Relaxed structures: Y2Ge2Bi

In Y2Ge2Bi, one Bi atom in 6 was replaced by Cd, Sn or Sb. All runs used one cell of 30 atoms, in which the atoms and the lattice relaxed.

Y2Ge2Bi (P4/mbm), relaxed in r2SCAN:
{"group": "P4/mbm", "cell": {"a": 7.679, "c": 4.113}, "sites": [["Bi", "2b", 0, 0, 0.5], ["Ge", "4h", 0.1157, 0.3843, 0.5], ["Y", "4g", 0.1794, 0.6794, 0]]}

Y2Ge2Bi (P4/mbm), relaxed in r2SCAN+SOC:
{"group": "P4/mbm", "cell": {"a": 7.713, "c": 4.084}, "sites": [["Bi", "2b", 0, 0, 0.5], ["Ge", "4h", 0.1145, 0.3855, 0.5], ["Y", "4g", 0.1805, 0.6805, 0]]}

Cd substituting for Bi in Y2Ge2Bi (P4/mbm), 1 in 6, relaxed in r2SCAN:
{"group": "P4/m", "cell": {"a": 7.64, "c": 12.339}, "sites": [["Bi", "1c", 0.5, 0.5, 0], ["Bi", "2g", 0, 0, 0.3298], ["Bi", "2h", 0.5, 0.5, 0.3354], ["Cd", "1a", 0, 0, 0], ["Ge", "4j", 0.1023, 0.3669, 0], ["Ge", "8l", 0.1195, 0.387, 0.3326], ["Y", "4k", 0.1774, 0.6786, 0.5], ["Y", "8l", 0.1811, 0.678, 0.1652]]}

Cd substituting for Bi in Y2Ge2Bi (P4/mbm), 1 in 6, relaxed in PBEsol:
{"group": "P4/m", "cell": {"a": 7.544, "c": 12.239}, "sites": [["Bi", "1c", 0.5, 0.5, 0], ["Bi", "2g", 0, 0, 0.3318], ["Bi", "2h", 0.5, 0.5, 0.334], ["Cd", "1a", 0, 0, 0], ["Ge", "4j", 0.1064, 0.368, 0], ["Ge", "8l", 0.1197, 0.3839, 0.3326], ["Y", "4k", 0.178, 0.6765, 0.5], ["Y", "8l", 0.1795, 0.6782, 0.1651]]}

Cd substituting for Bi in Y2Ge2Bi (P4/mbm), 1 in 6, relaxed in r2SCAN+SOC:
{"group": "P4/m", "cell": {"a": 7.664, "c": 12.283}, "sites": [["Bi", "1c", 0.5, 0.5, 0], ["Bi", "2g", 0, 0, 0.3294], ["Bi", "2h", 0.5, 0.5, 0.3358], ["Cd", "1a", 0, 0, 0], ["Ge", "4j", 0.0998, 0.3656, 0], ["Ge", "8l", 0.1188, 0.3884, 0.3328], ["Y", "4k", 0.178, 0.68, 0.5], ["Y", "8l", 0.1818, 0.6782, 0.1654]]}

Sn substituting for Bi in Y2Ge2Bi (P4/mbm), 1 in 6, relaxed in r2SCAN:
{"group": "P4/m", "cell": {"a": 7.648, "c": 12.358}, "sites": [["Bi", "1c", 0.5, 0.5, 0], ["Bi", "2g", 0, 0, 0.3343], ["Bi", "2h", 0.5, 0.5, 0.333], ["Ge", "4j", 0.1074, 0.3734, 0], ["Ge", "8l", 0.1161, 0.3837, 0.333], ["Sn", "1a", 0, 0, 0], ["Y", "4k", 0.1793, 0.6788, 0.5], ["Y", "8l", 0.1788, 0.6807, 0.1657]]}

Sn substituting for Bi in Y2Ge2Bi (P4/mbm), 1 in 6, relaxed in PBEsol:
{"group": "P4/m", "cell": {"a": 7.561, "c": 12.24}, "sites": [["Bi", "1c", 0.5, 0.5, 0], ["Bi", "2g", 0, 0, 0.3349], ["Bi", "2h", 0.5, 0.5, 0.3326], ["Ge", "4j", 0.1113, 0.3742, 0], ["Ge", "8l", 0.1176, 0.3821, 0.333], ["Sn", "1a", 0, 0, 0], ["Y", "4k", 0.1788, 0.6776, 0.5], ["Y", "8l", 0.1774, 0.6803, 0.1657]]}

Sn substituting for Bi in Y2Ge2Bi (P4/mbm), 1 in 6, relaxed in r2SCAN+SOC:
{"group": "P4/m", "cell": {"a": 7.674, "c": 12.294}, "sites": [["Bi", "1c", 0.5, 0.5, 0], ["Bi", "2g", 0, 0, 0.3344], ["Bi", "2h", 0.5, 0.5, 0.3336], ["Ge", "4j", 0.1047, 0.3723, 0], ["Ge", "8l", 0.1152, 0.3849, 0.333], ["Sn", "1a", 0, 0, 0], ["Y", "4k", 0.1799, 0.6796, 0.5], ["Y", "8l", 0.1799, 0.6809, 0.1658]]}

Sb substituting for Bi in Y2Ge2Bi (P4/mbm), 1 in 6, relaxed in r2SCAN:
{"group": "P4/m", "cell": {"a": 7.658, "c": 12.344}, "sites": [["Bi", "1c", 0.5, 0.5, 0], ["Bi", "2g", 0, 0, 0.3348], ["Bi", "2h", 0.5, 0.5, 0.3323], ["Ge", "4j", 0.113, 0.3805, 0], ["Ge", "8l", 0.1158, 0.384, 0.333], ["Sb", "1a", 0, 0, 0], ["Y", "4k", 0.1797, 0.6787, 0.5], ["Y", "8l", 0.1776, 0.6821, 0.1656]]}

Sb substituting for Bi in Y2Ge2Bi (P4/mbm), 1 in 6, relaxed in PBEsol:
{"group": "P4/m", "cell": {"a": 7.573, "c": 12.219}, "sites": [["Bi", "1c", 0.5, 0.5, 0], ["Bi", "2g", 0, 0, 0.3347], ["Bi", "2h", 0.5, 0.5, 0.3321], ["Ge", "4j", 0.1145, 0.3789, 0], ["Ge", "8l", 0.1173, 0.3826, 0.333], ["Sb", "1a", 0, 0, 0], ["Y", "4k", 0.1791, 0.678, 0.5], ["Y", "8l", 0.1769, 0.6814, 0.1657]]}

Sb substituting for Bi in Y2Ge2Bi (P4/mbm), 1 in 6, relaxed in r2SCAN+SOC:
{"group": "P4/m", "cell": {"a": 7.689, "c": 12.266}, "sites": [["Bi", "1c", 0.5, 0.5, 0], ["Bi", "2g", 0, 0, 0.3349], ["Bi", "2h", 0.5, 0.5, 0.3325], ["Ge", "4j", 0.1107, 0.38, 0], ["Ge", "8l", 0.1146, 0.3851, 0.333], ["Sb", "1a", 0, 0, 0], ["Y", "4k", 0.1807, 0.6797, 0.5], ["Y", "8l", 0.1787, 0.6829, 0.1657]]}
